Crystal record: LaTaO2Se2 (R-3m)

This crystal was modelled from LaTaO2S2 (R-3m; itself made from CeO2 by substitution) by replacing S by Se.

How was it computed?
We optimised the atoms and lattice with plane-wave PBEsol in VASP, keeping the symmetry. For comparison we relaxed it with the machine-learned potential SevenNet-l3i5.

Computing times, on virtual CPUs of a shared server
Method | k-points | One run
PBEsol (VASP) | 10×10×10 | 4.8 min on 1 CPU
SevenNet-l3i5 | n/a | under 1 s on 1 CPU
One run is the wall time to compute the 6-atom cell from scratch, at fixed geometry with those k-points, plus any analysis of its bands, orbitals and charges, which differs between methods.

A machine-learned potential finds that this structure, once disturbed, distorts and gains at least 469 meV per atom.

Where are the atoms?
The crystal is trigonal (R-3m). Its primitive cell in POSCAR format:
LaTaO2Se2
1.0
1.8577 3.2176 0
-1.8577 3.2176 0
0 -2.1451 9.2049
O Se La Ta
2 2 1 1
Direct
0.3468 0.3468 0.0403
0.6532 0.6532 0.9597
0.0962 0.0962 0.2887
0.9038 0.9038 0.7113
0.5 0.5 0.5
0 0 0

La has 6 Se at 2.90 Å; Ta has 6 O at 2.18 and 2 Se at 2.66 Å.

What is known of its stability?
At 0 K, SevenNet-l3i5 finds a vibration that is very soft or unstable.

What does the calculation predict?
Property | PBEsol | SevenNet-l3i5
Formation energy (eV/atom) | −1.687 | −1.715
Volume per atom (Å³) | 18.34 | 18.96
Bulk modulus (GPa) | n/a | 114

It has no band gap in PBEsol.